Orthorhombic ZrTaReMoS8 from first principles

This crystal was modelled from ZrTa2MoS8 (Pmm2; itself made from MoS2 by substitution) by replacing 50% of the Ta by Nb in an ordered pattern, then replacing Nb by Re.

Structure relaxed by r2SCAN+D3(BJ) in our DFT code. Relaxed separately: the hybrid HSE06+D3(BJ) (our DFT code) and rVV10 (our DFT code).

Computing times, on virtual CPUs of a shared AMD EPYC server
Method | k-points | One run
r2SCAN+D3(BJ) (our DFT code) | 10×3×6 | 1.7 min on 1 CPU
r2SCAN+D3(BJ) (VASP) | 10×3×6 | not given
rVV10 (our DFT code) | 10×3×6 | 86 s on 1 CPU
r2SCAN (our DFT code) | 10×3×6 | 64 s on 1 CPU
TM (VASP) | 10×3×6 | not given
HSE12s (our DFT code) | 6×2×3 | 66 s on 2 CPUs
HSE06+D3(BJ) (our DFT code) | 10×3×6 | 83 s on 6 CPUs
PBEsol+DMFT (w2dynamics) | 10×6×4 | not given
One run is the wall time to compute the 12-atom cell from scratch, at fixed geometry with those k-points, plus any analysis of its bands, orbitals and charges, which differs between methods. DMFT's k-points and times are for primitive cells, which can have fewer atoms, and one run covers its bands and all the iterations of its loop.

The formation energy's elemental references include the S8 molecule. HSE06+D3(BJ) (our DFT code): In tests on layered crystals, this functional made a layer's own lattice about 1% too small, and put the layers about 3% too close. HSE06+D3(BJ) tends to make a metal's bands too wide and its moments too large, so a GGA is often nearer to measurement. The density of states is a broadened average over interpolated bands, and can be 20% or more from the value at the Fermi level itself.

Formation energy (eV/atom): r2SCAN+D3(BJ) gives −1.158, HSE06+D3(BJ) gives −1.162, rVV10 gives −1.046
Volume per atom (Å³): r2SCAN+D3(BJ) gives 19.10, HSE06+D3(BJ) gives 17.86, rVV10 gives 19.72
Density of states within 0.4 eV of E_F (states/eV per atom): r2SCAN+D3(BJ) gives 0.34, HSE06+D3(BJ) gives 0.23, rVV10 gives 0.41

It has no band gap in r2SCAN+D3(BJ), and the states at the Fermi level are mainly S p, Mo d and Ta d. It has none in HSE06+D3(BJ) either. Dynamical mean-field theory (PBEsol+DMFT in w2dynamics; U = 3.2 eV and J = 0.53 eV on Mo d; a static U of 3 eV on S p) describes the paramagnet at 600 K. Such results depend on U and J, and some true Mott insulators stay metals. The paramagnet is a Fermi liquid. It has a mass enhancement of 1.0 and no large unscreened d moment.

The crystal is orthorhombic (Pmm2). Its primitive cell in POSCAR format:
ZrTaReMoS8
1.0
3.2762 0 0
0 12.2168 0
0 0 5.7274
S Zr Mo Re Ta
8 1 1 1 1
Direct
0.5 0.3738 0.8349
0 0.1239 0.6879
0.5 0.6262 0.8349
0 0.8761 0.6879
0 0.3759 0.3286
0.5 0.1315 0.1507
0 0.6241 0.3286
0.5 0.8685 0.1507
0 0 0.3249
0.5 0.5 0.1632
0.5 0 0.8399
0 0.5 0.668